Relaxed structures: SnSi5C6

One point defect at a time was put into SnSi5C6: Sn vacancy; H interstitial. The perfect cell has 48 atoms. Its lattice was held, and the atoms relaxed.

A neutral Sn vacancy in SnSi5C6 (P3m1), 48-atom cell, spin-polarized, relaxed in LDA (GPAW):
{"group": "P3m1", "cell": {"a": 6.278, "c": 15.494}, "sites": [["C", "1a", 0, 0, 0.4479], ["C", "1a", 0, 0, 0.8177], ["C", "1b", "1/3", "2/3", 0.2887], ["C", "1b", "1/3", "2/3", 0.9664], ["C", "1c", "2/3", "1/3", 0.1282], ["C", "1c", "2/3", "1/3", 0.6077], ["C", "3d", 0.1553, 0.3107, 0.6091], ["C", "3d", 0.1667, 0.3334, 0.128], ["C", "3d", 0.3336, 0.1668, 0.2884], ["C", "3d", 0.3342, 0.1671, 0.9669], ["C", "3d", 0.5, 0, 0.807], ["C", "3d", 0.5001, 0.0002, 0.4497], ["Si", "1a", 0, 0, 0.327], ["Si", "1b", "1/3", "2/3", 0.1672], ["Si", "1b", "1/3", "2/3", 0.8449], ["Si", "1c", "2/3", "1/3", 0.0064], ["Si", "1c", "2/3", "1/3", 0.4888], ["Si", "3d", 0.1653, 0.3306, 0.4895], ["Si", "3d", 0.1666, 0.3332, 0.0061], ["Si", "3d", 0.3334, 0.1667, 0.1671], ["Si", "3d", 0.3335, 0.1667, 0.8444], ["Si", "3d", 0.5, 0, 0.3281], ["Sn", "3d", 0.5, 0.0001, 0.6679]]}

A neutral H interstitial in SnSi5C6 (P3m1), 48-atom cell, relaxed in LDA (GPAW):
49
Lattice="3.1389 -5.4367 0 -6.2778 0 0 0 0 -15.4936" pbc="T T T"
C -1.601 -4.553 -15.025
C 1.537 -4.552 -15.018
C -3.173 -1.834 -15.021
C -0.03 -1.834 -15.021
Si -1.601 -4.545 -13.158
Si -3.171 -1.839 -13.151
Si -0.032 -1.839 -13.151
Si 1.537 -4.547 -13.147
C -1.601 -2.737 -12.566
C -3.172 -0.024 -12.572
C -0.031 -0.024 -12.572
C 1.537 -2.739 -12.549
Sn -3.101 -5.391 -10.437
Sn -0.102 -5.391 -10.437
Sn 1.537 -2.716 -10.39
Sn -1.601 -2.606 -10.38
C -3.14 -3.574 -9.443
C -0.063 -3.574 -9.443
C -4.74 -0.91 -9.445
C -1.601 -0.672 -9.353
H 1.537 -5.036 -8.959
Si -3.174 -3.642 -7.595
Si -0.029 -3.642 -7.595
Si -4.74 -0.924 -7.597
Si -1.601 -0.954 -7.499
C -1.601 -2.76 -6.967
C 1.537 -2.737 -6.994
C -3.175 -0.023 -6.976
C -0.028 -0.023 -6.976
Si -1.601 -2.747 -5.087
Si 1.537 -2.739 -5.11
Si -3.177 -0.021 -5.097
Si -0.026 -0.021 -5.097
C -1.601 -4.554 -4.489
C 1.537 -4.553 -4.503
C -3.172 -1.836 -4.499
C -0.031 -1.836 -4.499
Si -1.601 -4.556 -2.616
Si 1.537 -4.554 -2.624
Si -3.171 -1.837 -2.622
Si -0.032 -1.837 -2.622
C -3.172 -3.649 -2.018
C -0.031 -3.649 -2.018
C -4.74 -0.932 -2.019
C -1.601 -0.93 -2.019
Si -3.173 -3.647 -0.138
Si -0.03 -3.647 -0.138
Si -4.74 -0.93 -0.141
Si -1.601 -0.927 -0.137
